Magnetic moments of V12AsP6 (P-6)

The starting structure is that of V12P7 (P-6), with the P on one of its sites replaced by As.

VASP relaxed the atoms and the lattice in PBE, with PBE PAW potentials (P, V_pv, As), a 520 eV cutoff, Gaussian smearing of 0.1 eV and 3×3×8 k-points along the computed cell's own vectors. The spins are collinear and spin–orbit coupling is left out, so no moment has an orbital part. An atom's moment is the part within a sphere round it, so the atoms' moments needn't add up to the cell's.

Computing times, on virtual CPUs of a shared Intel Xeon server
Method | k-points | Work | Runs | Total CPU time
PBE (VASP) | 3×3×8 | 1 cell of 19 atoms, relaxed | 5 | 2 h
A total includes any relaxation, mostly from another method's geometry, and further runs for band edges, spin states, other properties or references, whose cells and meshes can differ.

The PBE formation energy is against the pure elements, each relaxed by the same method, and has no fitted corrections. In a test on known compounds, such values lay typically 0.05 eV per atom from measured enthalpies, and over 0.18 in one case of ten. It doesn't show whether the crystal is stable against other compounds.

Net spin moment of the 19-atom cell: PBE gives 0.00 μB
Formation energy: PBE gives −0.796 eV/atom
Volume: PBE gives 12.96 Å³ per atom

In PBE the state given has no atom with a moment of 0.1 μB or more, and no gap or one of under 0.1 eV. Its spins started with sizes of 2.5 μB on V. The crystal was first relaxed from a start with parallel spins, and two other patterns of signs were then tried at that geometry. Both ended with much the same moments as the first. An order that wasn't tried may lie lower. The relaxation kept the symmetry of the atoms and their starting spins. Any distortions of under 0.02 Å were then averaged out.

The crystal is hexagonal, P-6 (No. 174), with a = 9.376 Å, c = 3.234 Å. These and the sites are of the conventional cell, and the computed one has 19 atoms.

Element | Site | Position | Spin moment in PBE (μB)
P | 3k | 0.2202, 0.0504, 1/2 | 0.00
P | 3j | 0.1294, 0.6246, 0 | 0.00
V | 3j | 0.4390, 0.1136, 0 | 0.00
V | 3j | 0.1536, 0.2039, 0 | 0.00
V | 3k | 0.6533, 0.0635, 1/2 | 0.00
V | 3k | 0.1702, 0.4638, 1/2 | 0.00
As | 1f | 2/3, 1/3, 1/2 | 0.00